Relaxed structures: HfTi7Si8

Biaxial strain was applied to HfTi7Si8 in the (001) plane. Positive strain is tensile. Indices refer to the conventional cell of the ordered crystal (Pm). The atoms and the rest of the lattice relaxed, so that the only stress is the imposed one.

HfTi7Si8 (Pm), -1.5% biaxial strain in the (001) plane, relaxed in PBEsol (GPAW):
{"group": "Pm", "cell": {"a": 4.931, "b": 7.173, "c": 6.612, "beta": 90.29}, "sites": [["Hf", "1a", 0.6271, 0, 0.6775], ["Si", "1a", 0.1411, 0, 0.536], ["Si", "1a", 0.349, 0, 0.0473], ["Si", "1b", 0.1537, 0.5, 0.5456], ["Si", "1b", 0.3498, 0.5, 0.0434], ["Si", "2c", 0.6478, 0.253, 0.9628], ["Si", "2c", 0.8552, 0.2556, 0.4511], ["Ti", "1a", 0.8689, 0, 0.1792], ["Ti", "1b", 0.6332, 0.5, 0.6805], ["Ti", "1b", 0.8732, 0.5, 0.1774], ["Ti", "2c", 0.1278, 0.2496, 0.8215], ["Ti", "2c", 0.3713, 0.252, 0.3212]]}

HfTi7Si8 (Pm), -3% biaxial strain in the (001) plane, relaxed in PBEsol (GPAW):
{"group": "Pm", "cell": {"a": 4.856, "b": 7.063, "c": 6.714, "beta": 90.28}, "sites": [["Hf", "1a", 0.6275, 0, 0.6806], ["Si", "1a", 0.1427, 0, 0.5347], ["Si", "1a", 0.3466, 0, 0.0458], ["Si", "1b", 0.1567, 0.5, 0.5444], ["Si", "1b", 0.3475, 0.5, 0.0427], ["Si", "2c", 0.6503, 0.2528, 0.9637], ["Si", "2c", 0.8528, 0.2558, 0.4521], ["Ti", "1a", 0.8682, 0, 0.1825], ["Ti", "1b", 0.6342, 0.5, 0.6839], ["Ti", "1b", 0.8723, 0.5, 0.1803], ["Ti", "2c", 0.1284, 0.25, 0.8185], ["Ti", "2c", 0.3707, 0.2516, 0.3182]]}

HfTi7Si8 (Pm), -4.5% biaxial strain in the (001) plane, relaxed in PBEsol (GPAW):
{"group": "Pm", "cell": {"a": 4.78, "b": 6.954, "c": 6.828, "beta": 90.26}, "sites": [["Hf", "1a", 0.6282, 0, 0.684], ["Si", "1a", 0.1449, 0, 0.533], ["Si", "1a", 0.3436, 0, 0.0439], ["Si", "1b", 0.1603, 0.5, 0.5429], ["Si", "1b", 0.3447, 0.5, 0.0416], ["Si", "2c", 0.6533, 0.2527, 0.965], ["Si", "2c", 0.8497, 0.2562, 0.4535], ["Ti", "1a", 0.8672, 0, 0.1863], ["Ti", "1b", 0.6354, 0.5, 0.6878], ["Ti", "1b", 0.8712, 0.5, 0.1837], ["Ti", "2c", 0.1293, 0.2505, 0.8151], ["Ti", "2c", 0.3698, 0.2513, 0.3147]]}

HfTi7Si8 (Pm), -4.5% biaxial strain in the (001) plane, other dimensions held, relaxed in PBEsol (GPAW):
{"group": "Pm", "cell": {"a": 4.78, "b": 6.954, "c": 6.523, "beta": 90.3}, "sites": [["Hf", "1a", 0.6274, 0, 0.6793], ["Si", "1a", 0.1424, 0, 0.5344], ["Si", "1a", 0.3464, 0, 0.0465], ["Si", "1b", 0.1571, 0.5, 0.545], ["Si", "1b", 0.3475, 0.5, 0.0425], ["Si", "2c", 0.65, 0.2529, 0.9639], ["Si", "2c", 0.8531, 0.2562, 0.4517], ["Ti", "1a", 0.868, 0, 0.1813], ["Ti", "1b", 0.6346, 0.5, 0.683], ["Ti", "1b", 0.8727, 0.5, 0.1791], ["Ti", "2c", 0.1282, 0.2497, 0.8195], ["Ti", "2c", 0.3706, 0.2519, 0.3193]]}
